Relaxed structures: Sn3Si4Ge7

The amount of C in Sn3Si4Ge7 was varied, by putting it in place of one Ge atom (site 2 of 7) in cells of 42 and 14 atoms. In each cell the atoms and the lattice relaxed.

Sn3Si4Ge7 (R3m), relaxed in PBE (VASP):
{"group": "R3m", "cell": {"a": 4.145, "c": 71.205}, "sites": [["Ge", "3a", 0, 0, 0.106], ["Ge", "3a", 0, 0, 0.2469], ["Ge", "3a", 0, 0, 0.3952], ["Ge", "3a", 0, 0, 0.5357], ["Ge", "3a", 0, 0, 0.6764], ["Ge", "3a", 0, 0, 0.8247], ["Ge", "3a", 0, 0, 0.9656], ["Si", "3a", 0, 0, 0.4291], ["Si", "3a", 0, 0, 0.5699], ["Si", "3a", 0, 0, 0.8586], ["Si", "3a", 0, 0, 0.9995], ["Sn", "3a", 0, 0, 0.1437], ["Sn", "3a", 0, 0, 0.2846], ["Sn", "3a", 0, 0, 0.7141]]}

Sn3Si4Ge7 (R3m), relaxed in SCAN (VASP):
{"group": "R3m", "cell": {"a": 4.094, "c": 70.462}, "sites": [["Ge", "3a", 0, 0, 0.0344], ["Ge", "3a", 0, 0, 0.1753], ["Ge", "3a", 0, 0, 0.3235], ["Ge", "3a", 0, 0, 0.4642], ["Ge", "3a", 0, 0, 0.605], ["Ge", "3a", 0, 0, 0.753], ["Ge", "3a", 0, 0, 0.8939], ["Si", "3a", 0, 0, 0.0006], ["Si", "3a", 0, 0, 0.1414], ["Si", "3a", 0, 0, 0.43], ["Si", "3a", 0, 0, 0.5711], ["Sn", "3a", 0, 0, 0.2859], ["Sn", "3a", 0, 0, 0.7154], ["Sn", "3a", 0, 0, 0.8563]]}

Sn3Si4Ge7 (R3m), relaxed in RPBE (SIESTA):
{"group": "R3m", "cell": {"a": 4.211, "c": 72.333}, "sites": [["Ge", "3a", 0, 0, 0.0344], ["Ge", "3a", 0, 0, 0.1752], ["Ge", "3a", 0, 0, 0.3236], ["Ge", "3a", 0, 0, 0.4643], ["Ge", "3a", 0, 0, 0.6048], ["Ge", "3a", 0, 0, 0.7531], ["Ge", "3a", 0, 0, 0.894], ["Si", "3a", 0, 0, 0.0006], ["Si", "3a", 0, 0, 0.1414], ["Si", "3a", 0, 0, 0.4301], ["Si", "3a", 0, 0, 0.571], ["Sn", "3a", 0, 0, 0.2859], ["Sn", "3a", 0, 0, 0.7154], ["Sn", "3a", 0, 0, 0.8563]]}

C substituting for Ge (site 2 of 7) in Sn3Si4Ge7 (R3m), 4.76% C, relaxed in PBE (VASP):
42
Lattice="-6.1617 -3.5574 0.0007 6.1595 -3.5537 -0.0004 2.0518 1.1846 23.4955" pbc="T T T"
Ge -2.072 -3.566 2.343
Ge 2.074 -3.567 2.343
Ge 6.16 -3.529 2.343
Sn -4.108 -2.373 3.423
Sn 0 -2.37 3.365
Sn 4.105 -2.368 3.422
Ge -4.109 -2.374 6.097
Ge 0 -2.37 6.06
Ge 4.104 -2.369 6.096
Si -0.002 -4.737 6.817
Si -2.051 -1.189 6.817
Si 2.049 -1.187 6.832
Ge -0.002 -4.737 9.248
Ge -2.051 -1.188 9.248
Ge 2.05 -1.186 9.27
Si -2.05 -3.553 10.002
Si 2.053 -3.565 10.002
Si 6.151 -3.548 10.002
Ge 2.051 -3.587 12.411
Ge -2.033 -3.544 12.411
Ge 6.131 -3.539 12.41
Sn -4.111 -2.416 13.484
Sn 0.032 -2.351 13.481
Sn 4.066 -2.35 13.484
Ge -4.109 -2.425 16.166
Ge 0.044 -2.345 16.164
Ge 4.059 -2.343 16.165
Si -0.003 -4.742 16.778
Si -2.055 -1.187 16.778
Si 2.051 -1.186 17.175
C 2.052 -1.185 19.1
Ge -0.003 -4.742 19.156
Ge -2.055 -1.187 19.156
Sn -2.304 -3.7 19.976
Sn 2.05 -3.27 19.976
Sn 0.246 -0.144 19.976
Ge -2.097 -3.581 22.673
Ge 2.052 -3.507 22.672
Ge 0.041 -0.025 22.672
Si 2.05 -5.905 23.429
Si -0.02 -2.381 23.429
Si 4.123 -2.381 23.429

C substituting for Ge (site 2 of 7) in Sn3Si4Ge7 (R3m), 4.76% C, relaxed in SCAN (VASP):
42
Lattice="-6.0842 -3.5127 0.0007 6.0826 -3.51 -0.0004 2.0259 1.1697 23.2397" pbc="T T T"
Ge -2.046 -3.522 2.324
Ge 2.048 -3.524 2.324
Ge 6.082 -3.486 2.323
Sn 0.001 -2.34 3.314
Sn -4.056 -2.344 3.373
Sn 4.053 -2.339 3.373
Ge -4.056 -2.345 6.013
Ge 0.002 -2.339 5.976
Ge 4.052 -2.339 6.013
Si -0.001 -4.677 6.739
Si -2.024 -1.173 6.739
Si 2.023 -1.172 6.759
Ge 0.001 -4.678 9.147
Ge -2.024 -1.172 9.147
Ge 2.026 -1.171 9.173
Si -2.022 -3.508 9.913
Si 2.029 -3.52 9.912
Si 6.076 -3.503 9.912
Ge -2.01 -3.501 12.295
Ge 2.026 -3.538 12.295
Ge 6.059 -3.497 12.295
Sn -4.059 -2.38 13.331
Sn 0.029 -2.324 13.327
Sn 4.021 -2.323 13.33
Ge -4.059 -2.393 15.976
Ge 0.039 -2.318 15.975
Ge 4.009 -2.317 15.976
Si -0.005 -4.684 16.597
Si -2.032 -1.173 16.597
Si 2.024 -1.172 16.964
C 2.024 -1.172 18.878
Ge -0.004 -4.683 18.953
Ge -2.031 -1.173 18.953
Sn -2.271 -3.652 19.766
Sn 2.024 -3.237 19.765
Sn 0.236 -0.14 19.765
Ge -2.07 -3.536 22.428
Ge 2.026 -3.464 22.427
Ge 0.041 -0.024 22.427
Si 2.025 -5.831 23.18
Si -0.019 -2.352 23.18
Si 4.073 -2.352 23.179

C substituting for Ge (site 2 of 7) in Sn3Si4Ge7 (R3m), 4.76% C, relaxed in RPBE (SIESTA):
42
Lattice="-6.2584 -3.6133 0.0007 6.2552 -3.6077 -0.0003 2.0842 1.2033 23.8685" pbc="T T T"
Ge -2.103 -3.62 2.382
Ge 2.105 -3.62 2.382
Ge 6.256 -3.584 2.382
Sn -0.001 -2.407 3.421
Sn -4.173 -2.411 3.474
Sn 4.168 -2.405 3.473
Ge -4.174 -2.412 6.194
Ge -0.001 -2.407 6.161
Ge 4.167 -2.405 6.193
Si -0.004 -4.812 6.927
Si -2.085 -1.207 6.927
Si 2.079 -1.206 6.939
Ge -0.003 -4.811 9.394
Ge -2.084 -1.207 9.394
Ge 2.082 -1.204 9.414
Si -2.084 -3.609 10.163
Si 2.084 -3.619 10.163
Si 6.247 -3.603 10.163
Ge -2.067 -3.6 12.608
Ge 2.084 -3.636 12.608
Ge 6.232 -3.594 12.608
Sn -4.174 -2.449 13.698
Sn 0.031 -2.389 13.695
Sn 4.134 -2.387 13.697
Ge -4.173 -2.461 16.425
Ge 0.043 -2.382 16.423
Ge 4.125 -2.38 16.424
Si -0.004 -4.815 17.044
Si -2.088 -1.205 17.044
Si 2.084 -1.203 17.448
C 2.084 -1.203 19.4
Ge -0.003 -4.814 19.452
Ge -2.087 -1.205 19.452
Sn -2.337 -3.756 20.291
Sn 2.082 -3.324 20.291
Sn 0.247 -0.144 20.291
Ge -2.131 -3.637 23.032
Ge 2.083 -3.56 23.031
Ge 0.042 -0.026 23.031
Si 2.081 -5.998 23.805
Si -0.02 -2.418 23.805
Si 4.186 -2.416 23.804

C substituting for Ge (site 2 of 7) in Sn3Si4Ge7 (R3m), 14.3% C, relaxed in PBE (VASP):
14
Lattice="4.024 0 0 -2.012 -3.4849 0 0 2.3233 -23.1847" pbc="T T T"
Ge 2.012 -1.162 -20.999
Sn 0 0 -19.9
Ge 0 0 -17.224
Si 2.012 1.162 -16.442
Ge 2.012 1.162 -14.01
Si 2.012 -1.162 -13.223
Ge 2.012 -1.162 -10.822
Sn 0 0 -9.713
Ge 0 0 -7.051
Si 0 -2.323 -6.244
C 0 -2.323 -4.346
Sn 2.012 -1.162 -3.704
Ge 2.012 -1.162 -1.004
Si 0 0 -0.222

C substituting for Ge (site 2 of 7) in Sn3Si4Ge7 (R3m), 14.3% C, relaxed in SCAN (VASP):
14
Lattice="3.9852 0 0 -1.9926 -3.4513 0 0 2.3009 -22.9184" pbc="T T T"
Ge 1.993 -1.15 -20.739
Sn 0 0 -19.67
Ge 0 0 -17.026
Si 1.993 1.15 -16.253
Ge 1.993 1.15 -13.847
Si 1.993 -1.15 -13.07
Ge 1.993 -1.15 -10.696
Sn 0 0 -9.614
Ge 0 0 -6.989
Si 0 -2.301 -6.196
C 0 -2.301 -4.31
Sn 1.993 -1.15 -3.646
Ge 1.993 -1.15 -0.979
Si 0 0 -0.205

C substituting for Ge (site 2 of 7) in Sn3Si4Ge7 (R3m), 14.3% C, relaxed in RPBE (SIESTA):
14
Lattice="4.0892 0 0 -2.0446 -3.5414 0 0 2.3609 -23.5125" pbc="T T T"
Ge 2.045 -1.18 -21.29
Sn 0 0 -20.187
Ge 0 0 -17.466
Si 2.045 1.18 -16.674
Ge 2.045 1.18 -14.207
Si 2.045 -1.18 -13.409
Ge 2.045 -1.18 -10.972
Sn 0 0 -9.854
Ge 0 0 -7.147
Si 0 -2.361 -6.335
C 0 -2.361 -4.418
Sn 2.045 -1.18 -3.759
Ge 2.045 -1.18 -1.014
Si 0 0 -0.221
